Tetragonal Ag2Cu3Zn from first principles

This crystal was derived from Mg2Pd3Zn (P4/mmm) by replacing Mg by Ag, then replacing Pd by Cu.

Method
We optimised the atoms and lattice with plane-wave r2SCAN, keeping the symmetry. For comparison we relaxed it with the hybrid HSE06, PBEsol and the hybrid HISS+SOC.

Computing times, on virtual CPUs of a shared AMD EPYC server
Method | k-points | One run
r2SCAN | 13×13×4 | 69 s on 1 CPU
PBEsol | 13×13×4 | 43 s on 1 CPU
r2SCAN+rVV10 | 13×13×4 | 27 s on 1 CPU
HSE06 | 11×11×3 | 38 s on 4 CPUs
HISS+SOC | 11×11×3 | 54 s on 16 CPUs
One run is the wall time to compute the 6-atom cell from scratch, at fixed geometry with those k-points, plus any analysis of its bands, orbitals and charges, which differs between methods.

HSE06 tends to make a metal's bands too wide and its moments too large, so a GGA is often nearer to measurement. HISS+SOC tends to make a metal's bands too wide and its moments too large, so a GGA is often nearer to measurement. HISS is a doubly range-separated hybrid on PBE, with exact exchange only at middle range. The density of states is a broadened average over interpolated bands, and can be 20% or more from the value at the Fermi level itself.

Properties
Property | Method and value
Formation energy (eV/atom) | r2SCAN gives 0.049, HSE06 gives 0.022, PBEsol gives 0.034
Volume per atom (Å³) | r2SCAN gives 13.75, HSE06 gives 14.29, PBEsol gives 13.47, HISS+SOC gives 14.24
Bulk modulus (GPa) | PBEsol gives 138
Density of states at E_F (states/eV per atom) | r2SCAN gives 0.28, HSE06 gives 0.25, PBEsol gives 0.29, HISS+SOC gives 0.24
Shear modulus (GPa) | PBEsol gives 35
Debye temperature from elasticity (K) | PBEsol gives 269
Highest phonon at Γ (cm⁻¹) | r2SCAN gives 214, HSE06 gives 198, PBEsol gives 220

It has no band gap in r2SCAN. It has none in HSE06 or HISS+SOC either.

Stability
At 0 K, r2SCAN finds no imaginary vibration at the zone centre. In r2SCAN it is unstable against its elements.

Structure
The crystal is tetragonal (P4/mmm). Its primitive cell in fractional coordinates:
a, b, c = 2.788, 2.788, 10.615 Å; α, β, γ = 90°, 90°, 90°
Ag 0 0 0.1743
Ag 0 0 0.8257
Zn 0 0 0.5
Cu 0.5 0.5 0
Cu 0.5 0.5 0.3506
Cu 0.5 0.5 0.6494